Relaxed structures: In3GaSe2S2

A uniaxial stress strained In3GaSe2S2 along [11-20]. Positive strain is tensile. The atoms and the rest of the lattice relaxed, so that the only stress is the imposed one.

In3GaSe2S2 (R3m), relaxed in optB88-vdW (CP2K):
{"group": "R3m", "cell": {"a": 3.946, "c": 49.18}, "sites": [["Ga", "3a", 0, 0, 0.5], ["In", "3a", 0, 0, 0.4457], ["In", "3a", 0, 0, 0.9416], ["In", "3a", 0, 0, 0.9991], ["S", "3a", 0, 0, 0.0883], ["S", "3a", 0, 0, 0.5841], ["Se", "3a", 0, 0, 0.1897], ["Se", "3a", 0, 0, 0.6937]]}

In3GaSe2S2 (R3m), -1.5% uniaxial strain along [11-20], relaxed in r2SCAN+D3(BJ) (our DFT code):
{"group": "Cm", "cell": {"a": 6.741, "b": 3.817, "c": 16.626, "beta": 98.1}, "sites": [["Ga", "2a", 0.4997, 0, 0.4977], ["In", "2a", 0.4401, 0.5, 0.8274], ["In", "2a", 0.4443, 0, 0.3388], ["In", "2a", 0.4981, 0.5, 0.9965], ["S", "2a", 0.0842, 0.5, 0.7556], ["S", "2a", 0.0885, 0, 0.2672], ["Se", "2a", 0.1914, 0, 0.5652], ["Se", "2a", 0.196, 0.5, 0.0785]]}

In3GaSe2S2 (R3m), -1.5% uniaxial strain along [11-20], relaxed in rVV10 (our DFT code):
{"group": "Cm", "cell": {"a": 6.889, "b": 3.901, "c": 16.508, "beta": 98.36}, "sites": [["Ga", "2a", 0.4997, 0, 0.5004], ["In", "2a", 0.0011, 0, 0.0015], ["In", "2a", 0.0567, 0.5, 0.6637], ["In", "2a", 0.0605, 0, 0.1748], ["S", "2a", 0.4131, 0.5, 0.7366], ["S", "2a", 0.4171, 0, 0.248], ["Se", "2a", 0.3025, 0, 0.9174], ["Se", "2a", 0.3072, 0.5, 0.4307]]}

In3GaSe2S2 (R3m), -1.5% uniaxial strain along [11-20], relaxed in HSE06+D3(BJ) (our DFT code):
{"group": "Cm", "cell": {"a": 6.682, "b": 3.784, "c": 16.196, "beta": 98.23}, "sites": [["Ga", "2a", 0.0001, 0.5, 0.5008], ["In", "2a", 0.0013, 0, 0.0018], ["In", "2a", 0.0566, 0.5, 0.6633], ["In", "2a", 0.0602, 0, 0.174], ["S", "2a", 0.4128, 0.5, 0.7366], ["S", "2a", 0.4166, 0, 0.2475], ["Se", "2a", 0.3026, 0, 0.9177], ["Se", "2a", 0.3075, 0.5, 0.4313]]}

In3GaSe2S2 (R3m), +1.5% uniaxial strain along [11-20], relaxed in r2SCAN+D3(BJ) (our DFT code):
{"group": "Cm", "cell": {"a": 6.683, "b": 3.933, "c": 16.474, "beta": 97.39}, "sites": [["Ga", "2a", 0.4985, 0, 0.4983], ["In", "2a", 0.445, 0.5, 0.8267], ["In", "2a", 0.4479, 0, 0.338], ["In", "2a", 0.4999, 0.5, 0.9971], ["S", "2a", 0.0868, 0.5, 0.7558], ["S", "2a", 0.0898, 0, 0.2674], ["Se", "2a", 0.1849, 0, 0.5652], ["Se", "2a", 0.1895, 0.5, 0.0784]]}

In3GaSe2S2 (R3m), +1.5% uniaxial strain along [11-20], relaxed in rVV10 (our DFT code):
{"group": "Cm", "cell": {"a": 6.832, "b": 4.02, "c": 16.343, "beta": 97.62}, "sites": [["Ga", "2a", 0.4995, 0, 0.5002], ["In", "2a", 0.0002, 0, 0.9992], ["In", "2a", 0.4438, 0.5, 0.8243], ["In", "2a", 0.4473, 0, 0.3355], ["S", "2a", 0.0854, 0.5, 0.7521], ["S", "2a", 0.0889, 0, 0.2636], ["Se", "2a", 0.1866, 0, 0.5694], ["Se", "2a", 0.1906, 0.5, 0.0825]]}

In3GaSe2S2 (R3m), +1.5% uniaxial strain along [11-20], relaxed in HSE06+D3(BJ) (our DFT code):
{"group": "Cm", "cell": {"a": 6.624, "b": 3.899, "c": 16.055, "beta": 97.53}, "sites": [["Ga", "2a", 0.0004, 0.5, 0.5003], ["In", "2a", 0.0523, 0.5, 0.664], ["In", "2a", 0.0559, 0, 0.1748], ["In", "2a", 0.4999, 0.5, 0.0012], ["S", "2a", 0.4111, 0.5, 0.7362], ["S", "2a", 0.4148, 0, 0.2472], ["Se", "2a", 0.3097, 0, 0.9179], ["Se", "2a", 0.3136, 0.5, 0.4315]]}

In3GaSe2S2 (R3m), +3% uniaxial strain along [11-20], relaxed in r2SCAN+D3(BJ) (our DFT code):
{"group": "Cm", "cell": {"a": 6.652, "b": 3.992, "c": 16.391, "beta": 96.96}, "sites": [["Ga", "2a", 0.4983, 0, 0.4986], ["In", "2a", 0.4471, 0.5, 0.8263], ["In", "2a", 0.4505, 0, 0.3376], ["In", "2a", 0.4999, 0.5, 0.9975], ["S", "2a", 0.088, 0.5, 0.7559], ["S", "2a", 0.0914, 0, 0.2675], ["Se", "2a", 0.1818, 0, 0.5652], ["Se", "2a", 0.1852, 0.5, 0.0784]]}

In3GaSe2S2 (R3m), +3% uniaxial strain along [11-20], relaxed in rVV10 (our DFT code):
{"group": "Cm", "cell": {"a": 6.802, "b": 4.08, "c": 16.252, "beta": 97.19}, "sites": [["Ga", "2a", 0.4988, 0, 0.5006], ["In", "2a", 0.0007, 0, 0.9997], ["In", "2a", 0.4463, 0.5, 0.8239], ["In", "2a", 0.4494, 0, 0.335], ["S", "2a", 0.0871, 0.5, 0.7521], ["S", "2a", 0.0902, 0, 0.2636], ["Se", "2a", 0.183, 0, 0.5695], ["Se", "2a", 0.1868, 0.5, 0.0825]]}

In3GaSe2S2 (R3m), +3% uniaxial strain along [11-20], relaxed in HSE06+D3(BJ) (our DFT code):
{"group": "Cm", "cell": {"a": 6.594, "b": 3.957, "c": 15.976, "beta": 97.14}, "sites": [["Ga", "2a", 0.001, 0.5, 0.5], ["In", "2a", 0.0502, 0.5, 0.6644], ["In", "2a", 0.0534, 0, 0.1752], ["In", "2a", 0.4992, 0.5, 0.0008], ["S", "2a", 0.4101, 0.5, 0.7361], ["S", "2a", 0.4133, 0, 0.2471], ["Se", "2a", 0.3133, 0, 0.918], ["Se", "2a", 0.3172, 0.5, 0.4315]]}

In3GaSe2S2 (R3m), +3% uniaxial strain along [11-20], relaxed in optB88-vdW (CP2K):
{"group": "Cm", "cell": {"a": 6.776, "b": 4.064, "c": 16.388, "beta": 97.07}, "sites": [["Ga", "2a", 0.4967, 0, 0.5003], ["In", "2a", 0.0012, 0, 0.9983], ["In", "2a", 0.4477, 0.5, 0.8243], ["In", "2a", 0.4497, 0, 0.3362], ["S", "2a", 0.0884, 0.5, 0.7527], ["S", "2a", 0.0905, 0, 0.2649], ["Se", "2a", 0.181, 0, 0.569], ["Se", "2a", 0.1872, 0.5, 0.0811]]}

In3GaSe2S2 (R3m), +3% uniaxial strain along [11-20], other dimensions held, relaxed in r2SCAN+D3(BJ) (our DFT code):
{"group": "Cm", "cell": {"a": 6.712, "b": 3.992, "c": 16.553, "beta": 97.77}, "sites": [["Ga", "2a", 0.4999, 0, 0.498], ["In", "2a", 0.0009, 0, 0.997], ["In", "2a", 0.4444, 0.5, 0.8268], ["In", "2a", 0.4481, 0, 0.338], ["S", "2a", 0.0846, 0.5, 0.7574], ["S", "2a", 0.0882, 0, 0.269], ["Se", "2a", 0.1863, 0, 0.5639], ["Se", "2a", 0.19, 0.5, 0.0768]]}

In3GaSe2S2 (R3m), +3% uniaxial strain along [11-20], other dimensions held, relaxed in rVV10 (our DFT code):
{"group": "Cm", "cell": {"a": 6.86, "b": 4.08, "c": 16.429, "beta": 98.0}, "sites": [["Ga", "2a", 0.0004, 0.5, 0.5], ["In", "2a", 0.0014, 0, 0.9992], ["In", "2a", 0.4438, 0.5, 0.8244], ["In", "2a", 0.4472, 0, 0.3354], ["S", "2a", 0.0837, 0.5, 0.7536], ["S", "2a", 0.0872, 0, 0.265], ["Se", "2a", 0.1875, 0, 0.5682], ["Se", "2a", 0.1912, 0.5, 0.0811]]}

In3GaSe2S2 (R3m), +3% uniaxial strain along [11-20], other dimensions held, relaxed in HSE06+D3(BJ) (our DFT code):
{"group": "Cm", "cell": {"a": 6.654, "b": 3.957, "c": 16.13, "beta": 97.9}, "sites": [["Ga", "2a", 0.0002, 0.5, 0.4995], ["In", "2a", 0.0013, 0, 0.9988], ["In", "2a", 0.4444, 0.5, 0.8254], ["In", "2a", 0.4476, 0, 0.3359], ["S", "2a", 0.0839, 0.5, 0.7544], ["S", "2a", 0.0871, 0, 0.2652], ["Se", "2a", 0.1869, 0, 0.5672], ["Se", "2a", 0.1909, 0.5, 0.0806]]}
